Relaxed structures: B2NP

Hydrostatic pressure was applied to B2NP. The atoms and the lattice relaxed at each pressure.

B2NP (Pmm2), at 0.5 GPa, relaxed in PBE+D3(BJ) (VASP):
{"group": "Pmm2", "cell": {"a": 2.823, "b": 6.639, "c": 5.029}, "sites": [["B", "1a", 0, 0, 0.5759], ["B", "1b", 0, 0.5, 0.1722], ["B", "1c", 0.5, 0, 0.9902], ["B", "1d", 0.5, 0.5, 0.5873], ["N", "1c", 0.5, 0, 0.7021], ["N", "1d", 0.5, 0.5, 0.2993], ["P", "1a", 0, 0, 0.2048], ["P", "1b", 0, 0.5, 0.8014]]}

B2NP (Pmm2), at 1 GPa, relaxed in PBE+D3(BJ) (VASP):
{"group": "Pmm2", "cell": {"a": 2.821, "b": 6.554, "c": 5.025}, "sites": [["B", "1a", 0, 0, 0.5751], ["B", "1b", 0, 0.5, 0.1732], ["B", "1c", 0.5, 0, 0.9892], ["B", "1d", 0.5, 0.5, 0.5882], ["N", "1c", 0.5, 0, 0.7011], ["N", "1d", 0.5, 0.5, 0.3003], ["P", "1a", 0, 0, 0.2039], ["P", "1b", 0, 0.5, 0.8023]]}

B2NP (Pmm2), at 1.5 GPa, relaxed in PBE+D3(BJ) (VASP):
{"group": "Pmm2", "cell": {"a": 2.82, "b": 6.479, "c": 5.022}, "sites": [["B", "1a", 0, 0, 0.5746], ["B", "1b", 0, 0.5, 0.1738], ["B", "1c", 0.5, 0, 0.9886], ["B", "1d", 0.5, 0.5, 0.5888], ["N", "1c", 0.5, 0, 0.7005], ["N", "1d", 0.5, 0.5, 0.3008], ["P", "1a", 0, 0, 0.2033], ["P", "1b", 0, 0.5, 0.8028]]}
